Relaxed structures: Ti2CoIn

In Ti2CoIn, a fraction x of the Co atoms was replaced by Fe. Every composition used one cell of 16 atoms with 4 of these sites, and the atoms and the lattice relaxed.

Ti2CoIn (P-1), relaxed in r2SCAN:
{"group": "P-1", "cell": {"a": 3.094, "b": 6.457, "c": 6.935, "alpha": 83.36, "beta": 89.99, "gamma": 76.15}, "sites": [["Co", "2i", 0.4047, 0.1905, 0.4237], ["In", "2i", 0.3809, 0.2385, 0.0338], ["Ti", "2i", 0.0569, 0.8866, 0.3125], ["Ti", "2i", 0.2343, 0.5313, 0.6643]]}

Ti2CoIn (P-1), relaxed in PBEsol:
{"group": "P-1", "cell": {"a": 3.082, "b": 6.374, "c": 6.888, "alpha": 83.55, "beta": 89.99, "gamma": 76.01}, "sites": [["Co", "2i", 0.4046, 0.1907, 0.4241], ["In", "2i", 0.3797, 0.2407, 0.0339], ["Ti", "2i", 0.0567, 0.8869, 0.3108], ["Ti", "2i", 0.235, 0.5298, 0.6645]]}

Ti8FeCo3In4 (P1), relaxed in PBEsol:
16
Lattice="-0.0004 -6.1676 0.0001 6.159 -1.5415 0.0224 -0.778 -3.084 6.8567" pbc="T T T"
In 4.65 -6.167 0.253
In 4.659 -3.084 0.259
Ti 0.43 -6.159 2.121
Ti 0.442 -3.092 2.128
Ti 3.002 -7.703 2.298
Ti 3.006 -4.631 2.299
Co 4.653 -3.083 2.929
Fe 4.612 -6.167 2.956
Co 0.754 -7.696 3.937
Co 0.754 -4.639 3.945
Ti 2.4 -6.168 4.589
Ti 2.373 -3.083 4.578
Ti 4.927 -7.704 4.748
Ti 4.935 -4.633 4.748
In 0.725 -7.71 6.62
In 0.723 -4.626 6.626

Ti4FeCoIn2 (P-1), relaxed in PBEsol:
{"group": "P-1", "cell": {"a": 6.163, "b": 6.327, "c": 7.566, "alpha": 79.09, "beta": 65.99, "gamma": 75.91}, "sites": [["Co", "2i", 0.2385, 0.1953, 0.4259], ["Fe", "2i", 0.2663, 0.7978, 0.5683], ["In", "2i", 0.0779, 0.7609, 0.9637], ["In", "2i", 0.4226, 0.2381, 0.0358], ["Ti", "2i", 0.0346, 0.5291, 0.6684], ["Ti", "2i", 0.1227, 0.8908, 0.3092], ["Ti", "2i", 0.3775, 0.1085, 0.6908], ["Ti", "2i", 0.4669, 0.4739, 0.3312]]}

Ti8Fe3CoIn4 (P1), relaxed in PBEsol:
16
Lattice="0.0021 -6.1528 0.0023 6.108 -1.5403 0.0793 -0.7088 -3.0787 6.8956" pbc="T T T"
In 4.624 -6.157 0.311
In 4.624 -3.08 0.319
Ti 0.406 -6.142 2.129
Ti 0.411 -3.088 2.129
Ti 2.985 -7.695 2.317
Ti 2.973 -4.617 2.316
Fe 4.571 -6.159 3.03
Fe 4.567 -3.077 3.049
Fe 0.864 -4.618 3.931
Co 0.817 -7.69 3.958
Ti 2.43 -6.15 4.66
Ti 2.433 -3.081 4.656
Ti 4.973 -7.685 4.845
Ti 4.983 -4.628 4.844
In 0.772 -7.692 6.661
In 0.777 -4.614 6.665

Ti2FeIn (P-1), relaxed in r2SCAN:
{"group": "P-1", "cell": {"a": 3.061, "b": 6.368, "c": 6.989, "alpha": 93.13, "beta": 90.0, "gamma": 103.9}, "sites": [["Fe", "2i", 0.395, 0.7899, 0.4387], ["In", "2i", 0.3817, 0.7633, 0.0383], ["Ti", "2i", 0.0449, 0.0895, 0.3045], ["Ti", "2i", 0.242, 0.4841, 0.6737]]}

Ti2FeIn (P-1), relaxed in PBEsol:
{"group": "P-1", "cell": {"a": 3.062, "b": 6.283, "c": 6.945, "alpha": 86.04, "beta": 89.96, "gamma": 75.94}, "sites": [["Fe", "2i", 0.3963, 0.2076, 0.4353], ["In", "2i", 0.3809, 0.2391, 0.0374], ["Ti", "2i", 0.0476, 0.9045, 0.3056], ["Ti", "2i", 0.2398, 0.52, 0.6718]]}
